Relaxed structures: MnI2

A uniaxial stress strained MnI2 along [010]. Positive strain is tensile. The atoms and the rest of the lattice relaxed, so that the only stress is the imposed one.

MnI2 (C2/m), spin-polarized, relaxed in rev-vdW-DF2 (VASP):
{"group": "C2/m", "cell": {"a": 7.113, "b": 4.085, "c": 6.744, "beta": 90.2}, "sites": [["I", "4i", 0.1662, 0.5, 0.2445], ["Mn", "2a", 0, 0, 0]]}

MnI2 (C2/m), -1.6% uniaxial strain along [010], spin-polarized, relaxed in rev-vdW-DF2 (VASP):
{"group": "C2/m", "cell": {"a": 7.145, "b": 4.019, "c": 6.766, "beta": 90.1}, "sites": [["I", "4i", 0.1658, 0.5, 0.755], ["Mn", "2a", 0, 0, 0]]}

MnI2 (C2/m), -0.8% uniaxial strain along [010], spin-polarized, relaxed in rev-vdW-DF2 (VASP):
{"group": "C2/m", "cell": {"a": 7.129, "b": 4.052, "c": 6.755, "beta": 90.04}, "sites": [["I", "4i", 0.1659, 0.5, 0.2448], ["Mn", "2a", 0, 0, 0]]}

MnI2 (C2/m), +0.8% uniaxial strain along [010], spin-polarized, relaxed in rev-vdW-DF2 (VASP):
{"group": "C2/m", "cell": {"a": 7.096, "b": 4.117, "c": 6.732, "beta": 90.36}, "sites": [["I", "4i", 0.1665, 0.5, 0.2443], ["Mn", "2a", 0, 0, 0]]}

MnI2 (C2/m), +1.6% uniaxial strain along [010], spin-polarized, relaxed in rev-vdW-DF2 (VASP):
{"group": "C2/m", "cell": {"a": 7.079, "b": 4.15, "c": 6.72, "beta": 90.52}, "sites": [["I", "4i", 0.167, 0.5, 0.2442], ["Mn", "2a", 0, 0, 0]]}

MnI2 (C2/m), +1.6% uniaxial strain along [010], other dimensions held, spin-polarized, relaxed in rev-vdW-DF2 (VASP):
{"group": "C2/m", "cell": {"a": 7.113, "b": 4.15, "c": 6.744, "beta": 90.2}, "sites": [["I", "4i", 0.166, 0.5, 0.243], ["Mn", "2a", 0, 0, 0]]}
